Crystal record: Dy2Ni2Sn (P4/mbm)

The starting structure is Materials Project mp-1079840.

Method
VASP relaxed the atoms and the lattice in PBE, with PBE PAW potentials (Ni_pv, Sn_d, Dy_3), a 520 eV cutoff, Gaussian smearing of 0.1 eV and 4×4×7 k-points along the computed cell's own vectors. The spins are collinear and spin–orbit coupling is left out, so no moment has an orbital part. An atom's moment is the part within a sphere round it, so the atoms' moments needn't add up to the cell's.

Computing times, on virtual CPUs of a shared Intel Xeon server
Method | k-points | Work | Runs | Total CPU time
PBE (VASP) | 4×4×7 | 1 cell of 10 atoms, relaxed | 8 | 7.5 h
A total includes any relaxation, mostly from another method's geometry, and further runs for band edges, spin states, other properties or references, whose cells and meshes can differ.

The 4f electrons of Dy are frozen in the core, as in Dy³⁺, so no computed moment includes theirs. By Hund's rules the free ion has 10 μB, from spin and orbit together, and a crystal's field can lower that. The PBE formation energy is against the pure elements, each relaxed by the same method, and has no fitted corrections. In a test on known compounds, such values lay typically 0.05 eV per atom from measured enthalpies, and over 0.18 in one case of ten. It doesn't show whether the crystal is stable against other compounds.

Results
Property | Method and value
Net spin moment of the 10-atom cell, without the 4f electrons of Dy | PBE gives 0.00 μB
Formation energy | PBE gives −0.602 eV/atom
Volume | PBE gives 19.79 Å³ per atom

In PBE the state given has no atom with a moment of 0.1 μB or more, and no gap or one of under 0.1 eV. Its spins started with sizes of 1.5 μB on Ni. The crystal was first relaxed from a start with parallel spins, and two other patterns of signs were then tried at that geometry. Both ended with much the same moments as the first. An order that wasn't tried may lie lower. The relaxation kept the symmetry of the atoms and their starting spins. Any distortions of under 0.02 Å were then averaged out.

Structure
The crystal is tetragonal (P4/mbm). Its 10-atom cell in extended XYZ format, in Å:
10
Lattice="7.3617 0 0 0 7.3617 0 0 0 3.652" pbc="T T T"
Ni 6.481 2.8 0
Ni 0.881 4.562 0
Ni 2.8 0.881 0
Ni 4.562 6.481 0
Sn 3.681 3.681 0
Sn 0 0 0
Dy 4.967 1.286 1.826
Dy 2.395 6.075 1.826
Dy 1.286 2.395 1.826
Dy 6.075 4.967 1.826

Spin moments in μB, without the 4f electrons of Dy, in the same order of atoms:
PBE: 0.00 0.00 0.00 0.00 0.00 0.00 0.00 0.00 0.00 0.00

Experiment
The measured lattice constant a is 7.303 Å (Heymann et al., 2014), while PBE gives 7.362 Å. The measured lattice constant c is 3.691 Å (Heymann et al., 2014), while PBE gives 3.652 Å.